Relaxed structures: InGa2AlAs4

In InGa2AlAs4, one As atom in 16 (next to 4 Ga) was replaced by N or Sb. All runs used one cell of 32 atoms, in which the atoms and the lattice relaxed.

InGa2AlAs4 (R3m), relaxed in PBE (VASP):
{"group": "R3m", "cell": {"a": 4.14, "c": 40.627}, "sites": [["Al", "3a", 0, 0, 0.9975], ["As", "3a", 0, 0, 0.0583], ["As", "3a", 0, 0, 0.3117], ["As", "3a", 0, 0, 0.5637], ["As", "3a", 0, 0, 0.816], ["Ga", "3a", 0, 0, 0.2502], ["Ga", "3a", 0, 0, 0.5024], ["In", "3a", 0, 0, 0.7503]]}

N substituting for As (next to 4 Ga) in InGa2AlAs4 (R3m), 1 in 16, relaxed in PBE (VASP):
{"group": "R3m", "cell": {"a": 8.178, "c": 40.151}, "sites": [["Al", "3a", 0, 0, 0.4937], ["Al", "9b", 0.0005, 0.5002, 0.4972], ["As", "3a", 0, 0, 0.3169], ["As", "3a", 0, 0, 0.557], ["As", "3a", 0, 0, 0.8109], ["As", "9b", 0.001, 0.5005, 0.064], ["As", "9b", 0.0077, 0.5039, 0.8094], ["As", "9b", 0.1669, 0.3337, 0.8916], ["As", "9b", 0.1704, 0.3407, 0.6515], ["Ga", "3a", 0, 0, 0.012], ["Ga", "3a", 0, 0, 0.7488], ["Ga", "9b", 0.0432, 0.5216, 0.7469], ["Ga", "9b", 0.1681, 0.3361, 0.3364], ["In", "3a", 0, 0, 0.2515], ["In", "9b", 0.1674, 0.3349, 0.585], ["N", "3a", 0, 0, 0.0633]]}

Sb substituting for As (next to 4 Ga) in InGa2AlAs4 (R3m), 1 in 16, relaxed in PBE (VASP):
{"group": "R3m", "cell": {"a": 8.324, "c": 40.827}, "sites": [["Al", "3a", 0, 0, 0.5015], ["Al", "9b", 0, 0.5, 0.5024], ["As", "3a", 0, 0, 0.1881], ["As", "3a", 0, 0, 0.4415], ["As", "3a", 0, 0, 0.6842], ["As", "9b", 0.0024, 0.5012, 0.1876], ["As", "9b", 0.1667, 0.3334, 0.7751], ["As", "9b", 0.1668, 0.3336, 0.2696], ["As", "9b", 0.1679, 0.3357, 0.0181], ["Ga", "3a", 0, 0, 0.0009], ["Ga", "3a", 0, 0, 0.2494], ["Ga", "9b", 0.0126, 0.5063, 0.2488], ["Ga", "9b", 0.1671, 0.3342, 0.331], ["In", "3a", 0, 0, 0.7499], ["In", "9b", 0.1671, 0.3342, 0.0834], ["Sb", "3a", 0, 0, 0.9365]]}
